Relaxed structures: ScNiGa5

One point defect at a time was put into ScNiGa5: Ni vacancy; Ga-on-Ni antisite. The perfect cell has 28 atoms. Its lattice was held, and the atoms relaxed.

ScNiGa5 (P4/mmm), relaxed in r2SCAN (VASP):
{"group": "P4/mmm", "cell": {"a": 4.142, "c": 6.516}, "sites": [["Ga", "1c", 0.5, 0.5, 0], ["Ga", "4i", 0, 0.5, 0.3], ["Ni", "1b", 0, 0, 0.5], ["Sc", "1a", 0, 0, 0]]}

A neutral Ni vacancy in ScNiGa5 (P4/mmm), 28-atom cell, relaxed in r2SCAN (VASP):
{"group": "I4/mmm", "cell": {"a": 8.284, "c": 13.032}, "sites": [["Ga", "8f", 0.25, 0.25, 0.25], ["Ga", "16n", 0, 0.2389, 0.0969], ["Ga", "16n", 0, 0.2523, 0.3995], ["Ni", "2b", 0, 0, 0.5], ["Ni", "4c", 0, 0.5, 0], ["Sc", "4d", 0, 0.5, 0.25], ["Sc", "4e", 0, 0, 0.2524]]}

A neutral Ni vacancy in ScNiGa5 (P4/mmm), 28-atom cell, relaxed in PBEsol (GPAW):
{"group": "I4/mmm", "cell": {"a": 8.251, "c": 13.037}, "sites": [["Ga", "8f", 0.25, 0.25, 0.25], ["Ga", "16n", 0, 0.2392, 0.0977], ["Ga", "16n", 0, 0.2524, 0.3989], ["Ni", "2b", 0, 0, 0.5], ["Ni", "4c", 0, 0.5, 0], ["Sc", "4d", 0, 0.5, 0.25], ["Sc", "4e", 0, 0, 0.2523]]}

A neutral Ga-on-Ni antisite in ScNiGa5 (P4/mmm), 28-atom cell, relaxed in r2SCAN (VASP):
{"group": "I4/mmm", "cell": {"a": 8.284, "c": 13.032}, "sites": [["Ga", "2a", 0, 0, 0], ["Ga", "8f", 0.25, 0.25, 0.25], ["Ga", "16n", 0, 0.2479, 0.3989], ["Ga", "16n", 0, 0.2612, 0.1027], ["Ni", "2b", 0, 0, 0.5], ["Ni", "4c", 0, 0.5, 0], ["Sc", "4d", 0, 0.5, 0.25], ["Sc", "4e", 0, 0, 0.2449]]}

A neutral Ga-on-Ni antisite in ScNiGa5 (P4/mmm), 28-atom cell, relaxed in PBEsol (GPAW):
{"group": "I4/mmm", "cell": {"a": 8.251, "c": 13.037}, "sites": [["Ga", "2a", 0, 0, 0], ["Ga", "8f", 0.25, 0.25, 0.25], ["Ga", "16n", 0, 0.2479, 0.3984], ["Ga", "16n", 0, 0.2613, 0.1038], ["Ni", "2b", 0, 0, 0.5], ["Ni", "4c", 0, 0.5, 0], ["Sc", "4d", 0, 0.5, 0.25], ["Sc", "4e", 0, 0, 0.2454]]}
